Relaxed structures: YIr2In

A uniaxial stress strained YIr2In along [1-100]. Positive strain is tensile. Indices refer to the conventional cell of the ordered crystal (P63/mmc). The atoms and the rest of the lattice relaxed, so that the only stress is the imposed one.

YIr2In (P63/mmc), relaxed in PBEsol (VASP):
{"group": "P6_3/mmc", "cell": {"a": 4.51, "c": 8.742}, "sites": [["In", "2a", 0, 0, 0], ["Ir", "4f", "1/3", "2/3", 0.604], ["Y", "2c", "1/3", "2/3", 0.25]]}

YIr2In (P63/mmc), +1.5% uniaxial strain along [1-100], relaxed in r2SCAN (VASP):
{"group": "Cmcm", "cell": {"a": 4.503, "b": 7.98, "c": 8.856}, "sites": [["In", "4a", 0, 0, 0], ["Ir", "8f", 0, 0.3311, 0.6076], ["Y", "4c", 0, 0.3367, 0.25]]}

YIr2In (P63/mmc), +1.5% uniaxial strain along [1-100], relaxed in PBEsol (VASP):
{"group": "Cmcm", "cell": {"a": 4.468, "b": 7.929, "c": 8.719}, "sites": [["In", "4a", 0, 0, 0], ["Ir", "8f", 0, 0.3298, 0.6036], ["Y", "4c", 0, 0.3381, 0.25]]}

YIr2In (P63/mmc), +3% uniaxial strain along [1-100], relaxed in r2SCAN (VASP):
{"group": "Cmcm", "cell": {"a": 4.462, "b": 8.098, "c": 8.83}, "sites": [["In", "4a", 0, 0, 0], ["Ir", "8f", 0, 0.3283, 0.6069], ["Y", "4c", 0, 0.3404, 0.25]]}

YIr2In (P63/mmc), +3% uniaxial strain along [1-100], relaxed in PBEsol (VASP):
{"group": "Cmcm", "cell": {"a": 4.419, "b": 8.047, "c": 8.698}, "sites": [["In", "4a", 0, 0, 0], ["Ir", "8f", 0, 0.3255, 0.6024], ["Y", "4c", 0, 0.3437, 0.25]]}

YIr2In (P63/mmc), +4.5% uniaxial strain along [1-100], relaxed in r2SCAN (VASP):
{"group": "Cmcm", "cell": {"a": 4.417, "b": 8.216, "c": 8.814}, "sites": [["In", "4a", 0, 0, 0], ["Ir", "8f", 0, 0.3249, 0.606], ["Y", "4c", 0, 0.3446, 0.25]]}

YIr2In (P63/mmc), +4.5% uniaxial strain along [1-100], relaxed in PBEsol (VASP):
{"group": "Cmcm", "cell": {"a": 4.372, "b": 8.164, "c": 8.625}, "sites": [["In", "4a", 0, 0, 0], ["Ir", "8f", 0, 0.3167, 0.596], ["Y", "4c", 0, 0.3548, 0.25]]}

YIr2In (P63/mmc), +4.5% uniaxial strain along [1-100], other dimensions held, relaxed in r2SCAN (VASP):
{"group": "Cmcm", "cell": {"a": 4.539, "b": 8.216, "c": 8.888}, "sites": [["In", "4a", 0, 0, 0], ["Ir", "8f", 0, 0.3293, 0.609], ["Y", "4c", 0, 0.3389, 0.25]]}

YIr2In (P63/mmc), +4.5% uniaxial strain along [1-100], other dimensions held, relaxed in PBEsol (VASP):
{"group": "Cmcm", "cell": {"a": 4.51, "b": 8.164, "c": 8.743}, "sites": [["In", "4a", 0, 0, 0], ["Ir", "8f", 0, 0.3269, 0.6049], ["Y", "4c", 0, 0.341, 0.25]]}
